Relaxed structures: Co

Superlattices of Co and Pd were built with (0001) interfaces. Each has n planes of Co and then n of Pd, and n was varied. Each stands free: its atoms and lattice relaxed, so the two kinds of layer share one in-plane lattice. The two pure crystals are given unstrained, in the same structure.

CoPd (P-6m2), 1 + 1 superlattice, spin-polarized, relaxed in PBEsol (VASP):
{"group": "P-6m2", "cell": {"a": 2.652, "c": 4.186}, "sites": [["Co", "1d", "1/3", "2/3", 0.5], ["Pd", "1a", 0, 0, 0]]}

CoPd (P-6m2), 1 + 1 superlattice, spin-polarized, relaxed in PBE (GPAW):
{"group": "P-6m2", "cell": {"a": 2.697, "c": 4.264}, "sites": [["Co", "1d", "1/3", "2/3", 0.5], ["Pd", "1a", 0, 0, 0]]}

CoPd (P-3m1), 2 + 2 superlattice, spin-polarized, relaxed in PBEsol (VASP):
{"group": "P-3m1", "cell": {"a": 2.642, "c": 8.4}, "sites": [["Co", "2d", "1/3", "2/3", 0.3907], ["Pd", "2d", "1/3", "2/3", 0.859]]}

CoPd (P-6m2), 3 + 3 superlattice, spin-polarized, relaxed in PBEsol (VASP):
{"group": "P-6m2", "cell": {"a": 2.637, "c": 12.633}, "sites": [["Co", "1b", 0, 0, 0.5], ["Co", "2h", "1/3", "2/3", 0.3512], ["Pd", "1c", "1/3", "2/3", 0], ["Pd", "2g", 0, 0, 0.1865]]}
